Relaxed structures: Ga4AlN5

In Ga4AlN5, one N atom in 25 (next to 4 Ga) was replaced by C, O or As. All runs used one cell of 50 atoms, in which the atoms and the lattice relaxed.

C substituting for N (next to 4 Ga) in Ga4AlN5 (Imm2), 1 in 25, relaxed in r2SCAN:
50
Lattice="-6.3245 0 4.4746 3.168 0.0001 8.9574 -4.7462 7.929 -2.2413" pbc="T T T"
Ga -3.162 4.77 0.008
Al -6.328 7.917 -0.007
N -3.173 3.154 1.088
N -6.325 6.381 1.096
N -3.175 6.402 1.078
N -0.002 0 1.176
Ga -1.589 3.148 2.245
Ga -4.739 3.158 2.238
Ga -7.901 6.366 2.245
Ga -4.739 6.364 2.237
N -4.739 1.543 3.332
N -1.58 1.513 3.334
N -7.906 4.76 3.349
N -4.753 4.759 3.346
C -1.57 4.758 3.329
Ga -6.323 1.558 4.468
Ga -3.159 1.568 4.473
Ga -0.001 1.57 4.477
Ga -6.332 4.771 4.489
Ga -3.162 4.77 4.486
N -6.315 3.158 5.569
N -3.168 3.165 5.595
N 0.017 3.161 5.604
N -6.314 6.398 5.558
N -3.167 6.394 5.584
N -3.159 0.006 5.658
N 0.006 0 5.655
Al -4.745 0.009 6.706
Al -1.577 0.008 6.707
Al 1.587 0.001 6.711
Ga -4.754 3.16 6.722
Ga -1.576 3.16 6.717
Ga -7.913 6.371 6.718
Ga -4.753 6.361 6.72
Ga -1.576 6.362 6.715
N -4.744 1.546 7.812
N -1.582 1.542 7.809
N 1.587 1.536 7.817
N -4.727 4.758 7.825
N -1.575 4.759 7.823
N -4.744 7.925 7.894
Ga 0 1.556 8.949
Al -6.325 7.928 8.949
Ga -3.16 1.577 8.953
Ga -6.327 4.77 8.969
Ga -3.151 4.77 8.962
N -3.158 0.029 10.132
N -3.157 3.176 10.066
N -6.308 6.399 10.067
Ga -4.731 3.157 11.205

C substituting for N (next to 4 Ga) in Ga4AlN5 (Imm2), 1 in 25, relaxed in PBEsol:
50
Lattice="-6.3286 0 4.4752 3.1696 0.0002 8.9577 -4.749 7.9309 -2.2411" pbc="T T T"
Ga -3.164 4.771 0.008
Al -6.332 7.919 -0.008
N -3.175 3.155 1.09
N -6.329 6.38 1.098
N -3.176 6.4 1.081
N -0.002 0 1.173
Ga -4.742 3.16 2.239
Ga -1.59 3.151 2.247
Ga -7.906 6.366 2.245
Ga -4.743 6.364 2.238
N -4.742 1.545 3.333
N -1.581 1.516 3.336
N -7.911 4.761 3.35
N -4.758 4.76 3.348
C -1.573 4.759 3.332
Ga -6.327 1.559 4.469
Ga -3.161 1.569 4.474
Ga -0.001 1.571 4.478
Ga -6.336 4.771 4.49
Ga -3.164 4.771 4.483
N -6.32 3.159 5.571
N -3.171 3.166 5.596
N 0.016 3.162 5.603
N -6.318 6.397 5.56
N -3.17 6.392 5.586
N -3.162 0.006 5.655
N 0.006 0 5.652
Al -4.748 0.009 6.706
Al -1.578 0.008 6.707
Al 1.588 0 6.711
Ga -4.757 3.162 6.722
Ga -1.578 3.162 6.717
Ga -7.917 6.371 6.72
Ga -4.755 6.361 6.72
Ga -1.577 6.362 6.715
N -4.747 1.549 7.814
N -1.583 1.546 7.81
N 1.587 1.54 7.819
N -4.73 4.76 7.826
N -1.576 4.76 7.824
N -4.747 7.927 7.892
Ga 0 1.557 8.95
Al -6.33 7.929 8.95
Ga -3.162 1.578 8.953
Ga -6.332 4.771 8.966
Ga -3.153 4.771 8.962
N -3.16 0.029 10.129
N -3.159 3.177 10.067
N -6.313 6.397 10.068
Ga -4.735 3.158 11.205

O substituting for N (next to 4 Ga) in Ga4AlN5 (Imm2), 1 in 25, relaxed in r2SCAN:
50
Lattice="-6.3424 0 4.4819 3.1719 -0.0001 8.9648 -4.7572 7.9324 -2.2415" pbc="T T T"
Ga -3.169 4.772 -0.004
Al -6.342 7.925 -0.001
N -3.172 3.177 1.113
N -6.342 6.391 1.1
N -3.172 6.389 1.1
N -0.002 -0.001 1.184
Ga -1.586 3.102 2.203
Ga -4.759 3.155 2.243
Ga -7.924 6.37 2.245
Ga -4.759 6.37 2.243
N -4.758 1.537 3.339
N -1.585 1.54 3.343
N -7.93 4.761 3.346
N -4.752 4.761 3.349
O -1.585 4.762 3.348
Ga -6.341 1.562 4.477
Ga -3.176 1.564 4.481
Ga 0.005 1.564 4.481
Ga -6.352 4.772 4.477
Ga -3.226 4.773 4.524
N -6.341 3.177 5.595
N -3.167 3.171 5.589
N -0.005 3.17 5.588
N -6.341 6.39 5.582
N -3.168 6.392 5.578
N -3.171 0.002 5.668
N 0 0.002 5.667
Al -4.76 0.003 6.716
Al -1.583 0.006 6.717
Al 1.582 0.002 6.721
Ga -4.757 3.152 6.73
Ga -1.585 3.162 6.729
Ga -7.929 6.425 6.684
Ga -4.758 6.374 6.731
Ga -1.585 6.363 6.729
N -4.754 1.536 7.823
N -1.587 1.54 7.821
N 1.586 1.537 7.824
N -4.761 4.761 7.829
N -1.584 4.761 7.835
N -7.927 7.927 7.909
Ga -3.17 1.577 8.964
Ga -0.003 1.565 8.959
Ga -6.287 4.773 9.007
Ga -3.164 4.772 8.968
N -3.171 3.173 10.077
N -6.347 6.393 10.06
N 0.003 0.004 10.151
Al -1.581 0.002 11.203
Ga -4.753 3.155 11.21

O substituting for N (next to 4 Ga) in Ga4AlN5 (Imm2), 1 in 25, relaxed in PBEsol:
50
Lattice="-6.3457 0.0001 4.4831 3.1735 -0.0001 8.9671 -4.7598 7.9344 -2.2421" pbc="T T T"
Ga -3.171 4.773 -0.005
Al -6.345 7.926 -0.002
N -3.174 3.178 1.114
N -6.345 6.389 1.102
N -3.175 6.388 1.102
N -0.002 0 1.181
Ga -1.587 3.102 2.202
Ga -4.762 3.157 2.244
Ga -7.928 6.371 2.246
Ga -4.762 6.371 2.243
N -4.76 1.541 3.341
N -1.586 1.543 3.346
N -7.934 4.763 3.347
N -4.755 4.763 3.35
O -1.586 4.763 3.35
Ga -6.344 1.563 4.478
Ga -3.178 1.565 4.482
Ga 0.005 1.565 4.482
Ga -6.355 4.773 4.478
Ga -3.229 4.773 4.525
N -6.343 3.178 5.596
N -3.168 3.171 5.591
N -0.005 3.17 5.591
N -6.343 6.388 5.584
N -3.17 6.391 5.582
N -3.173 0.002 5.667
N 0 0.002 5.665
Al -4.762 0.003 6.717
Al -1.584 0.006 6.718
Al 1.583 0.002 6.722
Ga -4.76 3.153 6.732
Ga -1.586 3.163 6.731
Ga -7.933 6.427 6.685
Ga -4.76 6.375 6.732
Ga -1.586 6.364 6.731
N -4.757 1.539 7.826
N -1.588 1.543 7.824
N 1.587 1.54 7.827
N -4.763 4.763 7.831
N -1.585 4.762 7.838
N -7.932 7.93 7.909
Ga -3.171 1.578 8.966
Ga -0.003 1.566 8.961
Ga -6.289 4.773 9.009
Ga -3.165 4.773 8.97
N -3.173 3.174 10.08
N -6.35 6.392 10.064
N 0.003 0.004 10.151
Al -1.581 0.002 11.205
Ga -4.755 3.157 11.213

As substituting for N (next to 4 Ga) in Ga4AlN5 (Imm2), 1 in 25, relaxed in r2SCAN:
50
Lattice="-6.3868 0.001 4.5122 3.1946 0.0018 9.0261 -4.7908 7.9915 -2.2553" pbc="T T T"
Ga -3.194 4.806 -0.002
Al -6.39 7.934 -0.004
N -3.239 3.144 1.049
N -3.242 6.483 1.04
N -6.379 6.414 1.118
N -0.015 0.001 1.169
Ga -1.607 2.928 2.086
Ga -4.781 3.188 2.262
Ga -7.952 6.44 2.301
Ga -4.785 6.413 2.262
N -4.767 1.556 3.347
N -1.595 1.457 3.368
N -8 4.799 3.384
N -4.875 4.798 3.381
As -1.594 4.791 3.365
Ga -6.359 1.546 4.47
Ga -3.193 1.589 4.511
Ga 0.004 1.578 4.516
Ga -6.44 4.807 4.528
Al -3.193 7.991 4.509
Ga -3.429 4.812 4.683
N -6.356 3.143 5.573
N -6.352 6.488 5.561
N -3.188 0.026 5.713
N 0.018 0.004 5.689
N -3.239 3.16 5.693
N 0.051 3.153 5.697
N -3.237 6.479 5.678
Ga -7.993 6.663 6.603
Al -4.817 0.034 6.731
Al -1.574 0.032 6.729
Ga -4.827 3.169 6.809
Ga -1.595 3.194 6.764
Ga -4.823 6.43 6.806
Ga -1.595 6.41 6.765
N 1.606 1.533 7.886
N -4.804 1.553 7.887
N -1.614 1.556 7.852
N -4.709 4.798 7.903
N -1.573 4.799 7.874
Ga -0.028 1.543 8.982
Ga -3.195 1.642 9.021
Ga -3.134 4.809 9.032
Ga -6.152 4.813 9.208
N -0.01 0.002 10.225
N -3.189 0.091 10.211
N -3.183 3.22 10.158
N -6.337 6.488 10.195
Al -1.589 0.01 11.281
Ga -4.755 3.164 11.329

As substituting for N (next to 4 Ga) in Ga4AlN5 (Imm2), 1 in 25, relaxed in PBEsol:
50
Lattice="-6.3891 0.0008 4.5131 3.1959 0.0014 9.028 -4.7926 7.9926 -2.2562" pbc="T T T"
Ga -3.194 4.806 -0.001
Al -6.392 7.934 -0.005
N -3.24 3.144 1.049
N -3.245 6.481 1.04
N -6.382 6.412 1.12
N -0.016 0.001 1.166
Ga -1.608 2.925 2.085
Ga -4.782 3.188 2.263
Ga -7.954 6.44 2.303
Ga -4.786 6.412 2.264
N -4.768 1.557 3.348
N -1.596 1.458 3.372
N -8.004 4.799 3.385
N -4.878 4.798 3.382
As -1.595 4.793 3.364
Ga -6.361 1.545 4.47
Ga -3.194 1.591 4.511
Ga 0.004 1.58 4.516
Ga -6.444 4.807 4.53
Al -3.193 7.99 4.508
Ga -3.433 4.811 4.686
N -6.357 3.143 5.574
N -6.352 6.486 5.562
N -3.189 0.026 5.713
N 0.019 0.005 5.686
N -3.241 3.16 5.695
N 0.05 3.153 5.699
N -3.239 6.478 5.681
Ga -7.996 6.668 6.599
Al -4.819 0.035 6.731
Al -1.574 0.033 6.728
Ga -4.83 3.17 6.811
Ga -1.596 3.196 6.765
Ga -4.826 6.429 6.809
Ga -1.596 6.408 6.766
N 1.607 1.534 7.888
N -4.805 1.555 7.891
N -1.615 1.559 7.854
N -4.711 4.798 7.904
N -1.573 4.799 7.877
Ga -0.028 1.542 8.983
Ga -3.196 1.645 9.023
Ga -3.134 4.809 9.034
Ga -6.152 4.813 9.212
N -0.01 0.003 10.225
N -3.19 0.092 10.21
N -3.184 3.222 10.161
N -6.34 6.487 10.2
Al -1.59 0.008 11.282
Ga -4.756 3.164 11.332
